Relaxed structures: RuCo

A uniaxial stress strained RuCo along [010]. Positive strain is tensile. Indices refer to the conventional cell of the ordered crystal (C2/m). On the hexagonal axes of the simpler crystal in which Co and Ru aren't told apart, [010] is of the type <11-20>. The atoms and the rest of the lattice relaxed, so that the only stress is the imposed one.

RuCo (C2/m), +0.75% uniaxial strain along [010], spin-polarized, relaxed in PBE (GPAW):
{"group": "C2/m", "cell": {"a": 9.363, "b": 2.667, "c": 4.46, "beta": 117.84}, "sites": [["Co", "4i", 0.1291, 0, 0.7976], ["Ru", "4i", 0.1217, 0.5, 0.2967]]}

RuCo (C2/m), +1.5% uniaxial strain along [010], spin-polarized, relaxed in PBE (GPAW):
{"group": "C2/m", "cell": {"a": 9.348, "b": 2.687, "c": 4.449, "beta": 117.85}, "sites": [["Co", "4i", 0.1293, 0, 0.7985], ["Ru", "4i", 0.1216, 0.5, 0.2974]]}

RuCo (C2/m), +2.25% uniaxial strain along [010], spin-polarized, relaxed in PBE (GPAW):
{"group": "C2/m", "cell": {"a": 9.332, "b": 2.707, "c": 4.438, "beta": 117.87}, "sites": [["Co", "4i", 0.1295, 0, 0.7994], ["Ru", "4i", 0.1216, 0.5, 0.2982]]}

RuCo (C2/m), +2.25% uniaxial strain along [010], other dimensions held, spin-polarized, relaxed in PBE (GPAW):
{"group": "C2/m", "cell": {"a": 9.379, "b": 2.707, "c": 4.471, "beta": 117.83}, "sites": [["Co", "4i", 0.1293, 0, 0.7987], ["Ru", "4i", 0.1217, 0.5, 0.2977]]}
